Relaxed structures: Ag2Cd

Films of Ag2Cd were cut with (001), (010), (100) or (110) faces. Each has the bulk's composition, and bare surfaces. Indices refer to the conventional cell of the ordered crystal (Immm). On the cubic axes of the simpler crystal in which Ag and Cd aren't told apart, (001) is of the type {110}, (010) is of the type {100}, (100) is of the type {110} and (110) is of the type {111}. The in-plane lattice was held at the bulk's, and all atoms relaxed.

The (010) surface of Ag2Cd (Immm), 8.3 Å film, relaxed in PBE (VASP):
12
Lattice="8.97 0 0 0 3.0478 0 0 0 19.1993" pbc="T T F"
Cd 0 1.524 6.441
Ag 2.988 1.524 6.552
Ag 5.982 1.524 6.552
Ag 1.495 0 8.556
Cd 4.485 0 8.56
Ag 7.475 0 8.556
Cd 0 1.524 10.64
Ag 2.99 1.524 10.643
Ag 5.98 1.524 10.643
Ag 1.497 0 12.648
Ag 7.473 0 12.648
Cd 4.485 0 12.758

The (100) surface of Ag2Cd (Immm), 9.1 Å film, relaxed in PBE (VASP):
18
Lattice="8.97 0 0 0 4.1421 0 0 0 20.6105" pbc="T T F"
Cd 0 2.071 6.479
Ag 2.941 2.071 6.617
Ag 6.029 2.071 6.617
Cd 4.485 0 7.844
Ag 1.494 0 7.975
Ag 7.476 0 7.975
Cd 0 2.071 9.607
Ag 2.978 2.071 9.574
Ag 5.992 2.071 9.574
Ag 1.507 0 11.036
Cd 4.485 0 11.003
Ag 7.463 0 11.036
Ag 2.991 2.071 12.635
Ag 5.979 2.071 12.635
Cd 0 2.071 12.766
Ag 1.544 0 13.994
Ag 7.426 0 13.994
Cd 4.485 0 14.132

The (110) surface of Ag2Cd (Immm), 9.8 Å film, relaxed in PBE (VASP):
12
Lattice="5.1426 0 0 -2.5713 4.485 0 0 0 20.3532" pbc="T T F"
Cd 4.443 0 6.312
Ag 1.893 1.494 6.543
Ag -0.678 2.991 6.543
Cd 1.042 0 8.944
Ag 3.637 1.499 8.952
Ag 1.066 2.986 8.952
Cd 2.86 0 11.409
Ag 0.264 1.499 11.401
Ag 2.835 2.986 11.401
Ag 2.008 1.494 13.81
Ag -0.563 2.991 13.81
Cd 4.601 0 14.042
